Relaxed structures from a DFT study of interstitial Cu in SiO2 (P3221)

They can include metastable forms and reference structures, such as a clean host or a free molecule. Learned potentials proposed many of the starting structures, and made any amorphous part.

A periodic cell (CuO48Si24, charge +1), relaxed in HSE06:
73
Lattice="-4.9196 -8.521 0 -9.8392 0 0 0 0 -10.8317" pbc="T T T"
Si -3.64 -6.281 -10.826
O -12.041 -5.952 -10.173
O -9.562 -1.761 -10.183
O -7.078 -5.938 -10.14
O -4.654 -1.905 -10.123
Cu -4.586 -0.005 -9.892
O -4.642 -6.752 -9.655
O -9.571 -6.623 -9.701
O -7.127 -2.591 -9.677
O -2.154 -2.598 -9.705
Si -6.086 -6.509 -8.992
Si -11.055 -6.386 -8.996
Si -3.56 -2.411 -8.978
Si -8.561 -2.249 -9.019
O -6.653 -7.902 -8.411
O -11.461 -7.822 -8.381
O -4.079 -3.768 -8.331
O -9.083 -3.592 -8.319
O -3.498 -1.216 -7.885
O -8.417 -1.082 -7.924
O -6.009 -5.434 -7.796
O -10.969 -5.304 -7.836
Si -12.414 -8.485 -7.234
Si -5.061 -4.305 -7.154
Si -2.612 -0.022 -7.217
Si -9.993 -4.218 -7.149
O -8.522 -7.429 -6.608
O -13.348 -7.345 -6.602
O -5.952 -3.093 -6.592
O -10.921 -3.097 -6.479
O -6.563 -0.603 -6.091
O -1.671 -0.595 -6.053
O -9.058 -4.918 -6.048
O -4.159 -4.898 -5.964
Si -13.447 -6.294 -5.381
Si -8.551 -6.315 -5.428
Si -6.053 -1.979 -5.427
Si -1.15 -1.947 -5.35
O -7.074 -6.114 -4.822
O -4.613 -1.72 -4.757
O -12.001 -6.057 -4.722
O -9.529 -1.672 -4.738
O -4.615 -6.859 -4.256
O -7.077 -2.487 -4.293
O -9.534 -6.797 -4.245
O -2.154 -2.409 -4.181
Si -6.076 -6.583 -3.648
Si -10.977 -6.546 -3.579
Si -8.516 -2.244 -3.622
Si -3.633 -2.215 -3.577
O -6.609 -7.936 -2.954
O -9.067 -3.641 -3.041
O -4.143 -3.62 -2.976
O -11.477 -7.921 -2.904
O -6.004 -5.438 -2.514
O -10.89 -5.42 -2.424
O -8.409 -1.196 -2.4
O -3.609 -1.112 -2.387
Si -5.069 -4.311 -1.861
Si -9.984 -4.223 -1.856
Si -7.545 -8.509 -1.785
Si -7.491 -0.044 -1.766
O -6.035 -3.213 -1.178
O -10.918 -3.078 -1.219
O -13.348 -7.453 -1.086
O -8.436 -7.317 -1.122
O -4.151 -4.933 -0.695
O -9.017 -4.769 -0.672
O -6.542 -0.701 -0.611
O -1.74 -0.62 -0.591
Si -8.488 -6.124 -0.029
Si -6.132 -2.141 -0.009
Si -1.164 -2.012 -0.017

A periodic cell (CuO48Si24, net moment 1 μB), relaxed in HSE06:
73
Lattice="-4.9196 -8.521 0 -9.8392 0 0 0 0 -10.8317" pbc="T T T"
Cu -14.605 -8.345 -10.782
Si -13.457 -6.313 -10.826
Si -8.473 -6.287 -10.769
Si -11.099 -2.216 -10.822
O -11.957 -6.049 -10.212
O -4.676 -1.734 -10.163
O -7.026 -6.021 -10.119
O -9.665 -1.854 -10.129
O -7.145 -2.483 -9.757
O -2.285 -2.661 -9.688
O -9.503 -6.755 -9.627
O -4.485 -6.35 -9.348
Si -10.988 -6.522 -9.032
Si -8.545 -2.288 -9.012
Si -3.698 -2.273 -9.004
Si -6.027 -6.411 -8.908
O -11.49 -7.907 -8.375
O -6.44 -7.892 -8.378
O -9.032 -3.668 -8.368
O -4.288 -3.573 -8.289
O -10.913 -5.409 -7.856
O -8.452 -1.142 -7.887
O -3.461 -1.107 -7.923
O -6.175 -5.354 -7.696
Si -7.432 -8.514 -7.262
Si -9.971 -4.285 -7.205
Si -7.513 0 -7.226
Si -5.149 -4.256 -7.114
O -8.351 -7.339 -6.671
O -13.378 -7.403 -6.566
O -10.893 -3.131 -6.565
O -6.074 -3.139 -6.431
O -9.022 -4.884 -6.05
O -6.581 -0.618 -6.064
O -1.65 -0.638 -6.063
O -4.137 -4.901 -6.035
Si -8.459 -6.274 -5.471
Si -13.44 -6.284 -5.406
Si -10.976 -2.014 -5.406
Si -6.081 -1.961 -5.341
O -11.976 -6.051 -4.776
O -7.043 -6.042 -4.751
O -9.529 -1.763 -4.75
O -4.596 -1.758 -4.759
O -9.483 -6.854 -4.381
O -4.6 -6.793 -4.248
O -2.144 -2.506 -4.247
O -7.061 -2.394 -4.143
Si -10.911 -6.606 -3.697
Si -6.041 -6.532 -3.587
Si -3.602 -2.279 -3.604
Si -8.538 -2.185 -3.551
O -11.348 -8.045 -3.116
O -4.103 -3.656 -2.95
O -6.554 -7.913 -2.917
O -9.023 -3.566 -2.889
O -10.746 -5.514 -2.526
O -5.984 -5.4 -2.446
O -3.532 -1.156 -2.442
O -8.498 -1.014 -2.436
Si -12.343 -8.437 -1.904
Si -9.918 -4.351 -1.811
Si -5.039 -4.275 -1.781
Si -2.586 -0.041 -1.794
O -13.044 -7.058 -1.476
O -5.983 -3.102 -1.192
O -8.382 -7.442 -1.064
O -10.959 -3.316 -1.132
O -1.661 -0.786 -0.664
O -6.586 -0.589 -0.694
O -8.969 -4.93 -0.647
O -4.158 -4.883 -0.593
Si -6.097 -1.979 -0.047

A periodic cell (CuO48Si24, charge -1), relaxed in HSE06:
73
Lattice="-4.9196 -8.521 0 -9.8392 0 0 0 0 -10.8317" pbc="T T T"
Si -13.511 -6.434 -10.827
Si -11.159 -2.296 -10.822
Cu -14.48 -8.427 -10.722
Si -8.451 -6.301 -10.737
O -11.969 -6.071 -10.224
O -4.705 -1.736 -10.172
O -7.005 -6.047 -10.096
O -9.739 -1.921 -10.111
O -7.186 -2.463 -9.81
O -2.351 -2.77 -9.7
O -9.5 -6.741 -9.605
O -4.42 -6.081 -9.237
Si -11.008 -6.513 -9.05
Si -8.567 -2.29 -9.03
Si -3.723 -2.262 -9.012
Si -5.94 -6.361 -8.904
O -11.474 -7.903 -8.361
O -6.298 -7.863 -8.355
O -9.01 -3.672 -8.353
O -4.379 -3.442 -8.176
O -3.375 -1.045 -8.025
O -10.916 -5.403 -7.858
O -8.454 -1.15 -7.899
O -6.252 -5.333 -7.674
Si -7.353 -8.486 -7.311
Si -9.964 -4.292 -7.205
Si -7.511 -0.009 -7.241
Si -5.212 -4.263 -7.076
O -8.297 -7.317 -6.75
O -10.876 -3.132 -6.555
O -13.37 -7.431 -6.544
O -6.164 -3.214 -6.316
O -6.572 -0.651 -6.097
O -1.652 -0.645 -6.07
O -9.028 -4.895 -6.042
O -4.165 -4.927 -6.038
Si -8.468 -6.308 -5.515
Si -13.458 -6.301 -5.399
Si -10.975 -2.012 -5.4
Si -6.103 -1.969 -5.312
O -12.007 -6.045 -4.751
O -4.593 -1.793 -4.788
O -7.085 -6.093 -4.732
O -9.537 -1.754 -4.729
O -9.535 -6.955 -4.516
O -4.635 -6.824 -4.262
O -2.148 -2.502 -4.245
O -7.065 -2.308 -4.077
Si -10.903 -6.646 -3.729
Si -6.061 -6.552 -3.574
Si -3.614 -2.283 -3.607
Si -8.546 -2.097 -3.499
O -11.319 -8.086 -3.154
O -6.553 -7.926 -2.876
O -4.099 -3.655 -2.938
O -8.987 -3.471 -2.803
O -10.571 -5.527 -2.625
O -6.009 -5.377 -2.486
O -3.569 -1.128 -2.481
O -8.538 -0.888 -2.436
Si -12.345 -8.329 -1.901
Si -9.871 -4.362 -1.803
Si -5.037 -4.299 -1.769
Si -2.6 -0.066 -1.771
O -12.843 -6.854 -1.594
O -5.986 -3.104 -1.212
O -10.982 -3.404 -1.123
O -8.381 -7.461 -1.033
O -1.745 -0.888 -0.661
O -6.565 -0.573 -0.744
O -8.932 -4.943 -0.633
O -4.207 -4.939 -0.589
Si -6.116 -1.964 -0.089

A periodic cell (CuO48Si24, charge +2, net moment 1 μB), relaxed in DD-RSH-CAM:
73
Lattice="-4.9196 -8.521 0 -9.8392 0 0 0 0 -10.8317" pbc="T T T"
Si -3.616 -6.252 -10.818
Si -10.983 -2.105 -10.823
O -7.128 -5.954 -10.124
O -12.089 -5.892 -10.065
O -4.717 -1.879 -10.126
O -9.593 -1.832 -10.117
Cu -4.712 -0.005 -9.922
O -7.169 -2.637 -9.771
O -9.639 -6.652 -9.712
O -4.674 -6.7 -9.721
O -2.207 -2.578 -9.713
Si -6.063 -6.424 -9.014
Si -8.536 -2.279 -9.018
Si -3.578 -2.325 -9
Si -11.077 -6.33 -8.946
O -11.387 -7.816 -8.409
O -6.58 -7.772 -8.349
O -9.03 -3.583 -8.27
O -4.045 -3.55 -8.162
O -3.574 -0.897 -8.22
O -8.295 -1.089 -8.001
O -5.947 -5.287 -7.918
O -10.895 -5.286 -7.803
Si -12.348 -8.506 -7.269
Si -7.534 -8.458 -7.283
Si -5.043 -4.263 -7.111
Si -9.927 -4.211 -7.112
O -13.288 -7.404 -6.625
O -8.503 -7.401 -6.613
O -5.956 -3.138 -6.475
O -10.832 -3.114 -6.427
O -1.789 -0.72 -6.196
O -6.493 -0.632 -6.167
O -4.183 -5.005 -6.007
O -9.017 -4.931 -6.039
Si -13.499 -6.385 -5.402
Si -8.568 -6.323 -5.42
Si -6.087 -1.97 -5.397
Si -1.183 -1.946 -5.367
O -7.131 -6.157 -4.769
O -12.103 -6.162 -4.683
O -4.685 -1.727 -4.69
O -9.637 -1.585 -4.666
O -4.717 -6.947 -4.339
O -9.604 -6.804 -4.314
O -7.183 -2.369 -4.323
O -2.211 -2.376 -4.237
Si -11.007 -6.559 -3.608
Si -6.102 -6.584 -3.638
Si -3.647 -2.206 -3.584
Si -8.579 -2.145 -3.603
O -4.092 -3.598 -2.962
O -9.097 -3.526 -2.995
O -11.409 -7.896 -2.836
O -6.703 -7.809 -2.806
O -5.914 -5.411 -2.583
O -10.877 -5.388 -2.533
O -8.368 -1.124 -2.382
O -3.582 -1.126 -2.394
Si -9.964 -4.265 -1.895
Si -5.007 -4.318 -1.894
Si -2.614 -0.07 -1.722
Si -7.427 -0.023 -1.736
O -5.976 -3.243 -1.202
O -10.867 -3.236 -1.093
O -13.212 -7.441 -1.003
O -8.495 -7.631 -0.788
O -8.971 -4.978 -0.839
O -4.114 -4.949 -0.735
O -1.665 -0.756 -0.651
O -6.466 -0.714 -0.595
Si -6.157 -2.201 -0.058
Si -8.5 -6.204 -0.005

A periodic cell (CuO48Si24, charge +1), relaxed in DD-RSH-CAM:
73
Lattice="-4.9196 -8.521 0 -9.8392 0 0 0 0 -10.8317" pbc="T T T"
Si -3.653 -6.307 -10.827
O -12.119 -5.941 -10.104
O -7.143 -5.925 -10.085
O -4.719 -1.971 -10.084
O -9.634 -1.793 -10.118
Cu -4.678 -0.005 -9.887
O -2.219 -2.608 -9.759
O -4.716 -6.734 -9.721
O -9.64 -6.559 -9.742
O -7.2 -2.593 -9.741
Si -6.104 -6.475 -8.999
Si -11.067 -6.328 -8.996
Si -3.583 -2.4 -8.994
Si -8.569 -2.224 -9.015
O -6.656 -7.837 -8.385
O -11.416 -7.75 -8.351
O -4.043 -3.713 -8.26
O -9.05 -3.513 -8.23
O -3.496 -1.143 -7.998
O -8.345 -1.017 -8.007
O -10.933 -5.234 -7.878
O -5.951 -5.401 -7.836
Si -12.357 -8.477 -7.256
Si -2.605 -0.025 -7.251
Si -5.019 -4.317 -7.14
Si -9.959 -4.216 -7.132
O -8.497 -7.487 -6.571
O -13.283 -7.397 -6.556
O -5.901 -3.148 -6.531
O -10.872 -3.153 -6.394
O -6.511 -0.662 -6.179
O -9.042 -4.995 -6.1
O -1.676 -0.676 -6.146
O -4.137 -4.974 -5.996
Si -8.57 -6.36 -5.435
Si -13.461 -6.344 -5.371
Si -6.058 -1.997 -5.439
Si -1.171 -1.962 -5.35
O -7.135 -6.158 -4.785
O -9.599 -1.652 -4.686
O -4.673 -1.726 -4.705
O -12.07 -6.104 -4.647
O -7.144 -2.433 -4.363
O -4.685 -6.879 -4.312
O -9.595 -6.799 -4.3
O -2.213 -2.368 -4.22
Si -6.097 -6.567 -3.651
Si -10.981 -6.529 -3.568
Si -8.531 -2.19 -3.632
Si -3.65 -2.172 -3.571
O -9.043 -3.56 -3.006
O -6.608 -7.854 -2.861
O -4.122 -3.544 -2.919
O -11.424 -7.862 -2.82
O -5.961 -5.376 -2.606
O -10.83 -5.369 -2.485
O -8.35 -1.136 -2.449
O -3.58 -1.053 -2.427
Si -5.039 -4.313 -1.878
Si -9.94 -4.21 -1.869
Si -7.533 -8.506 -1.751
Si -7.431 -0.051 -1.746
O -10.866 -3.116 -1.181
O -6.001 -3.285 -1.132
O -13.27 -7.515 -1.002
O -8.427 -7.39 -1.008
O -4.13 -5.018 -0.78
O -8.978 -4.822 -0.741
O -6.493 -0.773 -0.647
O -1.74 -0.686 -0.616
Si -8.512 -6.135 -0.011
Si -6.142 -2.197 -0.009
Si -11.021 -2.05 -0.012

A periodic cell (CuO48Si24, net moment 1 μB), relaxed in DD-RSH-CAM:
73
Lattice="-4.9196 -8.521 0 -9.8392 0 0 0 0 -10.8317" pbc="T T T"
Cu -14.643 -8.402 -10.782
Si -13.458 -6.316 -10.826
Si -8.486 -6.32 -10.769
Si -11.119 -2.251 -10.821
O -12.009 -6.048 -10.155
O -7.086 -6.034 -10.074
O -9.737 -1.881 -10.076
O -4.752 -1.755 -10.103
O -7.221 -2.47 -9.821
O -9.557 -6.74 -9.675
O -2.36 -2.651 -9.749
O -4.543 -6.322 -9.419
Si -10.996 -6.492 -9.027
Si -8.568 -2.262 -9.022
Si -3.713 -2.249 -9.004
Si -6.042 -6.377 -8.913
O -11.476 -7.839 -8.321
O -6.417 -7.832 -8.341
O -9.006 -3.605 -8.314
O -4.264 -3.512 -8.229
O -8.415 -1.093 -7.955
O -3.404 -1.063 -7.993
O -10.859 -5.362 -7.902
O -6.138 -5.305 -7.735
Si -7.391 -8.517 -7.275
Si -9.928 -4.285 -7.202
Si -7.492 -0.001 -7.233
Si -5.119 -4.252 -7.107
O -8.296 -7.388 -6.624
O -13.34 -7.448 -6.52
O -10.837 -3.18 -6.507
O -6.024 -3.187 -6.365
O -4.122 -4.965 -6.088
O -8.984 -4.942 -6.106
O -6.58 -0.686 -6.12
O -1.621 -0.704 -6.13
Si -8.466 -6.305 -5.474
Si -13.457 -6.314 -5.406
Si -10.99 -2.039 -5.406
Si -6.104 -1.983 -5.337
O -12.037 -6.071 -4.725
O -7.101 -6.074 -4.695
O -9.599 -1.772 -4.684
O -4.665 -1.753 -4.703
O -9.548 -6.834 -4.446
O -4.657 -6.783 -4.292
O -2.213 -2.482 -4.306
O -7.131 -2.372 -4.189
Si -10.923 -6.578 -3.704
Si -6.051 -6.513 -3.58
Si -3.622 -2.241 -3.607
Si -8.56 -2.152 -3.538
O -11.323 -7.988 -3.078
O -6.53 -7.856 -2.85
O -4.089 -3.584 -2.903
O -9.015 -3.494 -2.82
O -10.707 -5.464 -2.587
O -5.933 -5.354 -2.499
O -3.489 -1.102 -2.496
O -8.458 -0.964 -2.474
Si -12.306 -8.434 -1.9
Si -9.891 -4.353 -1.811
Si -5.009 -4.267 -1.786
Si -2.551 -0.048 -1.784
O -12.991 -7.094 -1.406
O -10.915 -3.376 -1.07
O -5.943 -3.142 -1.144
O -8.332 -7.501 -0.999
O -8.95 -5.006 -0.707
O -1.647 -0.862 -0.717
O -6.571 -0.648 -0.738
O -4.132 -4.927 -0.65
Si -6.119 -2.006 -0.047

A periodic cell (CuO48Si24, charge -1), relaxed in DD-RSH-CAM:
73
Lattice="-4.9196 -8.521 0 -9.8392 0 0 0 0 -10.8317" pbc="T T T"
Si -13.519 -6.441 -10.821
Si -11.173 -2.331 -10.821
Cu -14.561 -8.435 -10.737
Si -8.466 -6.331 -10.738
O -12.025 -6.086 -10.149
O -9.81 -1.927 -10.057
O -4.788 -1.756 -10.097
O -7.072 -6.044 -10.041
O -7.271 -2.448 -9.882
O -2.427 -2.75 -9.765
O -9.553 -6.728 -9.652
O -4.492 -6.04 -9.301
Si -11.016 -6.491 -9.035
Si -8.595 -2.259 -9.043
Si -3.739 -2.243 -9.007
Si -5.972 -6.317 -8.901
O -11.453 -7.841 -8.293
O -6.287 -7.801 -8.326
O -8.985 -3.604 -8.305
O -4.346 -3.388 -8.109
O -3.316 -1.008 -8.099
O -8.425 -1.093 -7.972
O -10.856 -5.355 -7.902
O -6.226 -5.279 -7.695
Si -7.315 -8.492 -7.328
Si -9.915 -4.289 -7.205
Si -7.492 -0.014 -7.243
Si -5.176 -4.26 -7.068
O -8.247 -7.373 -6.7
O -13.336 -7.483 -6.496
O -10.813 -3.18 -6.494
O -6.096 -3.263 -6.242
O -6.581 -0.734 -6.151
O -4.145 -4.997 -6.094
O -8.973 -4.947 -6.108
O -1.617 -0.712 -6.148
Si -8.471 -6.336 -5.523
Si -13.475 -6.335 -5.401
Si -10.987 -2.035 -5.402
Si -6.127 -1.993 -5.301
O -12.071 -6.073 -4.701
O -7.147 -6.131 -4.675
O -9.612 -1.759 -4.655
O -4.665 -1.77 -4.722
O -9.602 -6.915 -4.587
O -4.693 -6.814 -4.309
O -2.22 -2.474 -4.31
O -7.14 -2.3 -4.122
Si -10.913 -6.617 -3.741
Si -6.07 -6.531 -3.571
Si -3.633 -2.24 -3.608
Si -8.572 -2.07 -3.485
O -11.274 -8.043 -3.132
O -4.085 -3.577 -2.892
O -6.521 -7.865 -2.811
O -10.549 -5.474 -2.693
O -8.996 -3.399 -2.728
O -5.961 -5.325 -2.552
O -3.514 -1.07 -2.532
O -8.49 -0.846 -2.472
Si -12.283 -8.345 -1.911
Si -9.857 -4.37 -1.807
Si -5.009 -4.293 -1.782
Si -2.554 -0.071 -1.764
O -12.77 -6.915 -1.515
O -5.943 -3.143 -1.161
O -10.94 -3.469 -1.053
O -8.319 -7.528 -0.956
O -6.549 -0.637 -0.788
O -8.917 -5.028 -0.706
O -4.182 -4.992 -0.665
O -1.703 -0.957 -0.725
Si -6.136 -1.995 -0.083

A periodic cell (CuO48Si24, atomic moments summing to 0.6 μB), relaxed in r2SCAN:
73
Lattice="-4.9196 -8.521 0 -9.8392 0 0 0 0 -10.8317" pbc="T T T"
Si -10.982 -1.989 -10.823
O -4.472 -2.161 -10.524
O -12.107 -5.862 -10.182
O -9.488 -1.766 -10.238
O -7.131 -6.041 -10.115
O -4.659 -6.79 -9.682
O -9.649 -6.681 -9.716
O -7.009 -2.501 -9.728
O -2.103 -2.468 -9.632
Si -8.467 -2.242 -9.085
Cu -4.756 -0.191 -9.079
Si -6.093 -6.553 -8.982
Si -11.093 -6.314 -9.037
Si -3.615 -2.214 -9.031
O -11.497 -7.755 -8.375
O -4.172 -3.65 -8.446
O -8.974 -3.608 -8.393
O -6.595 -7.947 -8.344
O -10.964 -5.222 -7.882
O -8.386 -1.092 -7.947
O -5.992 -5.433 -7.827
O -3.22 -1.471 -7.535
Si -12.43 -8.479 -7.229
Si -9.926 -4.17 -7.216
Si -5.053 -4.246 -7.247
Si -2.516 -0.082 -7.12
O -8.51 -7.492 -6.603
O -13.375 -7.348 -6.598
O -5.993 -3.106 -6.59
O -10.752 -2.992 -6.518
O -9.028 -4.939 -6.121
O -4.11 -4.85 -6.07
O -6.559 -0.591 -6.093
O -1.517 -0.466 -5.903
Si -8.534 -6.326 -5.473
Si -13.434 -6.23 -5.424
Si -6.037 -1.98 -5.436
Si -10.903 -1.908 -5.332
O -7.046 -6.129 -4.895
O -11.966 -6.011 -4.792
O -4.586 -1.727 -4.785
O -9.465 -1.662 -4.66
O -9.513 -6.757 -4.262
O -4.58 -6.76 -4.259
O -7.029 -2.482 -4.263
O -2.121 -2.47 -4.242
Si -6.074 -6.567 -3.687
Si -10.972 -6.514 -3.62
Si -8.457 -2.255 -3.555
Si -3.595 -2.248 -3.621
O -11.498 -7.896 -2.978
O -6.585 -7.918 -2.975
O -9.032 -3.649 -2.985
O -4.144 -3.634 -3
O -6.085 -5.396 -2.582
O -3.545 -1.131 -2.453
O -10.904 -5.402 -2.448
O -8.357 -1.196 -2.343
Si -5.159 -4.268 -1.91
Si -9.984 -4.235 -1.82
Si -7.443 -0.004 -1.768
Si -2.602 0.001 -1.803
O -6.179 -3.154 -1.337
O -8.462 -7.367 -1.155
O -10.924 -3.098 -1.178
O -13.313 -7.401 -1.12
O -4.296 -4.935 -0.721
O -9.045 -4.841 -0.645
O -6.448 -0.612 -0.637
O -1.66 -0.6 -0.641
Si -6.024 -2.097 -0.12
Si -8.543 -6.228 -0.017
Si -3.694 -6.242 -0.022
